Relaxed structures: HFeO2

Biaxial strain was applied to HFeO2 in the (010) plane. Positive strain is tensile. The atoms and the rest of the lattice relaxed, so that the only stress is the imposed one.

HFeO2 (Pnma), +1% biaxial strain in the (010) plane, spin-polarized, relaxed in PBE (VASP):
{"group": "Pnma", "cell": {"a": 10.118, "b": 3.001, "c": 4.702}, "sites": [["Fe", "4c", 0.1507, 0.75, 0.5396], ["H", "4c", 0.0811, 0.25, 0.1031], ["O", "4c", 0.0521, 0.25, 0.3038], ["O", "4c", 0.2034, 0.25, 0.7885]]}

HFeO2 (Pnma), +2% biaxial strain in the (010) plane, spin-polarized, relaxed in PBE (VASP):
{"group": "Pnma", "cell": {"a": 10.218, "b": 2.988, "c": 4.748}, "sites": [["Fe", "4c", 0.1517, 0.75, 0.5354], ["H", "4c", 0.08, 0.25, 0.106], ["O", "4c", 0.0523, 0.25, 0.3051], ["O", "4c", 0.2046, 0.25, 0.7832]]}

HFeO2 (Pnma), +3% biaxial strain in the (010) plane, spin-polarized, relaxed in PBE (VASP):
{"group": "Pnma", "cell": {"a": 10.318, "b": 2.977, "c": 4.795}, "sites": [["Fe", "4c", 0.1529, 0.75, 0.9703], ["H", "4c", 0.0786, 0.25, 0.3918], ["O", "4c", 0.0524, 0.25, 0.1942], ["O", "4c", 0.206, 0.25, 0.7241]]}

HFeO2 (Pnma), +3% biaxial strain in the (010) plane, other dimensions held, spin-polarized, relaxed in PBE (VASP):
{"group": "Pnma", "cell": {"a": 10.318, "b": 3.017, "c": 4.795}, "sites": [["Fe", "4c", 0.1532, 0.75, 0.5279], ["H", "4c", 0.0772, 0.25, 0.1084], ["O", "4c", 0.052, 0.25, 0.3064], ["O", "4c", 0.207, 0.25, 0.7708]]}
